Relaxed structures: IrPdSi2

Films of IrPdSi2 with (100) faces were cut to different thicknesses. Each has the bulk's composition, and bare surfaces. Indices refer to the conventional cell of the ordered crystal (Pmn21). The in-plane lattice was held at the bulk's, and all atoms relaxed.

The (100) surface of IrPdSi2 (Pmn21), 3.5 Å film, relaxed in PBEsol (VASP):
8
Lattice="5.4245 0 0 0 6.035 0 0 0 14.7488" pbc="T T F"
Si 0 0 6.182
Si 2.712 3.017 6.182
Ir 1.356 1.509 7.374
Pd 4.068 1.509 7.374
Pd 1.356 4.526 7.374
Ir 4.068 4.526 7.374
Si 2.712 0 8.566
Si 0 3.018 8.566

The (100) surface of IrPdSi2 (Pmn21), 5.2 Å film, relaxed in PBEsol (VASP):
12
Lattice="5.4245 0 0 0 6.035 0 0 0 16.4977" pbc="T T F"
Pd 1.42 4.823 6.547
Si 2.359 2.644 6.573
Si 5.033 0.324 6.652
Ir 4.109 4.236 6.712
Ir 1.326 1.248 8.249
Pd 4.042 1.819 8.249
Si 0.353 3.521 8.249
Si 2.99 5.568 8.249
Si 5.033 0.324 9.846
Ir 4.109 4.236 9.786
Si 2.359 2.644 9.925
Pd 1.42 4.823 9.95

The (100) surface of IrPdSi2 (Pmn21), 7.0 Å film, relaxed in PBEsol (VASP):
16
Lattice="5.4245 0 0 0 6.035 0 0 0 18.2465" pbc="T T F"
Si 2.38 2.657 6.578
Pd 1.464 4.825 6.583
Si 5.076 0.299 6.66
Ir 4.146 4.227 6.765
Ir 1.354 1.237 8.197
Pd 4.067 1.825 8.237
Si 0.39 3.49 8.249
Si 3.053 5.58 8.272
Si 5.035 0.473 9.997
Si 2.372 2.563 9.974
Ir 4.071 4.255 10.049
Pd 1.357 4.843 10.01
Ir 1.279 1.209 11.481
Si 0.349 3.316 11.587
Pd 3.96 1.807 11.664
Si 3.045 5.674 11.669
